Relaxed structures: Nb3Ru

Films of Nb3Ru were cut with (001), (010) or (110) faces. Each has the bulk's composition, and bare surfaces. Indices refer to the conventional cell of the ordered crystal (Cmcm). On the cubic axes of the simpler crystal in which Nb and Ru aren't told apart, (001) is of the type {110}, (010) is of the type {110} and (110) is of the type {211}. The in-plane lattice was held at the bulk's, and all atoms relaxed.

The (010) surface of Nb3Ru (Cmcm), 9.0 Å film, relaxed in r2SCAN (VASP):
16
Lattice="4.5585 0 0 0 6.4532 0 0 0 19.7675" pbc="T T F"
Nb 1.14 1.577 6.522
Nb 3.419 3.227 6.46
Nb 1.14 4.876 6.522
Ru 3.419 0 6.708
Nb 3.419 1.6 8.73
Nb 1.14 3.227 8.723
Nb 3.419 4.853 8.73
Ru 1.14 0 8.757
Nb 3.419 0 11.045
Nb 1.14 1.627 11.038
Ru 3.419 3.227 11.011
Nb 1.14 4.827 11.038
Ru 1.14 3.227 13.06
Nb 3.419 1.649 13.245
Nb 3.419 4.804 13.245
Nb 1.14 0 13.308

The (010) surface of Nb3Ru (Cmcm), 9.0 Å film, relaxed in PBEsol (Quantum ESPRESSO):
16
Lattice="4.5252 0 0 0 6.403 0 0 0 19.7675" pbc="T T F"
Nb 3.394 3.201 6.48
Nb 1.131 1.564 6.551
Nb 1.131 4.839 6.551
Ru 3.394 0 6.716
Nb 3.394 1.59 8.737
Nb 1.131 3.201 8.743
Nb 3.394 4.813 8.737
Ru 1.131 0 8.757
Nb 3.394 0 11.025
Nb 1.131 1.612 11.031
Ru 3.394 3.201 11.011
Nb 1.131 4.791 11.031
Ru 1.131 3.201 13.051
Nb 3.394 1.637 13.216
Nb 3.394 4.766 13.216
Nb 1.131 0 13.288

The (110) surface of Nb3Ru (Cmcm), 10.4 Å film, relaxed in r2SCAN (VASP):
16
Lattice="4.5585 0 0 0 5.5711 0 0 0 22.1284" pbc="T T F"
Nb 1.14 0.95 6.514
Nb 1.14 3.789 6.717
Nb 3.419 0.009 7.723
Ru 3.419 2.793 7.801
Nb 1.14 1.78 9.066
Ru 1.14 4.633 9.083
Nb 3.419 3.702 10.32
Nb 3.419 0.898 10.406
Nb 1.14 2.786 11.722
Nb 1.14 5.553 11.808
Ru 3.419 4.622 13.046
Nb 3.419 1.903 13.062
Ru 1.14 0.891 14.327
Nb 1.14 3.674 14.406
Nb 3.419 5.466 15.411
Nb 3.419 2.734 15.614

The (110) surface of Nb3Ru (Cmcm), 10.4 Å film, relaxed in PBEsol (Quantum ESPRESSO):
16
Lattice="4.5252 0 0 0 5.5337 0 0 0 22.1284" pbc="T T F"
Nb 1.131 0.956 6.566
Nb 1.131 3.747 6.745
Nb 3.394 0.005 7.754
Ru 3.394 2.766 7.816
Nb 1.131 1.77 9.089
Ru 1.131 4.598 9.099
Nb 3.394 3.679 10.331
Nb 3.394 0.889 10.409
Nb 1.131 2.77 11.719
Nb 1.131 5.514 11.798
Nb 3.394 1.889 13.039
Ru 3.394 4.595 13.029
Ru 1.131 0.893 14.312
Nb 1.131 3.653 14.374
Nb 3.394 5.446 15.384
Nb 3.394 2.703 15.563
